IrCoRhAl3 (P4mm)

This crystal was built from IrCoCuAl3 (P4mm; itself made from CoAl by substitution) by replacing Cu by Rh.

How was it computed?
The geometry is from PBEsol (VASP, 500 eV cutoff) under symmetry constraints. Single-point runs followed with r2SCAN (VASP). Values from the machine-learned potential MACE-MPA-0 follow a separate relaxation.

Computing times, on virtual CPUs of a shared server
Method | k-points | One run
PBEsol (VASP) | 12×12×4 | 3.7 min on 1 CPU
r2SCAN (VASP) | 12×12×4 | 3.1 min on 6 CPUs
MACE-MPA-0 | n/a | under 1 s on 1 CPU
One run is the wall time to compute the 6-atom cell from scratch, at fixed geometry with those k-points, plus any analysis of its bands, orbitals and charges, which differs between methods.

The plasma energy is the unscreened one, from the bands' slopes on the Fermi surface, which was sampled on a fine grid of its own, and not on the k-mesh. It is not the plasmon's energy, which is shifted by transitions between bands. Among metals that have been measured, Drude fits to optical data mostly come within 10% of such values for simple and noble metals. They are up to about 40% lower for transition metals and their compounds, and lower still for strongly correlated ones. The mean over directions is a root mean square. Spin-orbit coupling can matter with Ir: in tests on metals with 5d elements, it lowered the plasma energy by 5% typically and 17% at most. The spins were started parallel, and another order may lie lower.

What does the calculation predict?
Method | Formation energy (eV/atom) | Spin moment per atom (μB) | Volume per atom (Å³) | Drude plasma energy (mean over directions), in eV
PBEsol | −0.888 | 0.04 | 12.62 | 3.91
MACE-MPA-0 | −0.880 | n/a | 12.95 | n/a
r2SCAN | n/a | 0.07 | n/a | n/a

It has no band gap in PBEsol.

What is known of its stability?
At 0 K, MACE-MPA-0 finds no imaginary vibration in a supercell of 24 atoms.

Where are the atoms?
The crystal is tetragonal (P4mm). Its primitive cell in extended XYZ format, in Å:
6
Lattice="2.9404 0 0 0 2.9404 0 0 0 8.76" pbc="T T T"
Al 0 0 8.642
Al 0 0 2.937
Al 0 0 5.943
Co 1.47 1.47 7.292
Rh 1.47 1.47 4.43
Ir 1.47 1.47 1.416